Crystal record: CoAlCu2 (P3m1)

This crystal was built from CoNiCu2 (P3m1; itself made from Cu by substitution) by replacing Ni by Al.

VASP relaxed the cell in PBE, with PBE PAW potentials (Al, Co, Cu), a 500 eV cutoff, Gaussian smearing of 0.1 eV. That geometry also served for LAK (VASP). A copy was also relaxed with the machine-learned potential PET-OMat-S.

Computing times, on virtual CPUs of a shared server
Method | k-points | One run
PBE (VASP) | 18×18×5 | 4.6 min on 1 CPU
LAK (VASP) | 18×18×5 | 12 min on 2 CPUs
PET-OMat-S | n/a | under 1 s on 1 CPU
One run is the wall time to compute the 4-atom cell from scratch, at fixed geometry with those k-points, plus any analysis of its bands, orbitals and charges, which differs between methods.

The plasma energy is the unscreened one, from the bands' slopes on the Fermi surface, which was sampled on a fine grid of its own, and not on the k-mesh. It is not the plasmon's energy, which is shifted by transitions between bands. Among metals that have been measured, Drude fits to optical data mostly come within 10% of such values for simple and noble metals. They are up to about 40% lower for transition metals and their compounds, and lower still for strongly correlated ones. The mean over directions is a root mean square. Bulk CoAlCu2 was computed with parallel spins. At its relaxed geometry under PBE, the lower of two antiparallel starts ends within 15 meV per magnetic atom, so the true order is left open.

The crystal is trigonal (P3m1). Its primitive cell in extended XYZ format, in Å:
4
Lattice="2.6538 0 0 -1.3269 2.2983 0 0 0 8.1117" pbc="T T T"
Co 0 0 4.097
Al 1.327 0.766 6.015
Cu 0 0 8.101
Cu 0 1.532 2.066

At 0 K, PET-OMat-S finds no imaginary vibration in a supercell of 64 atoms.

Property | PBE | PET-OMat-S | LAK
Formation energy (eV/atom) | −0.025 | −0.027 | n/a
Spin moment per atom (μB) | 0.28 | n/a | 0.42
Volume per atom (Å³) | 12.37 | 12.25 | n/a
Drude plasma energy (mean over directions), in eV | 5.16 | n/a | n/a

It has no band gap in PBE, and the states at the Fermi level are mainly Co d.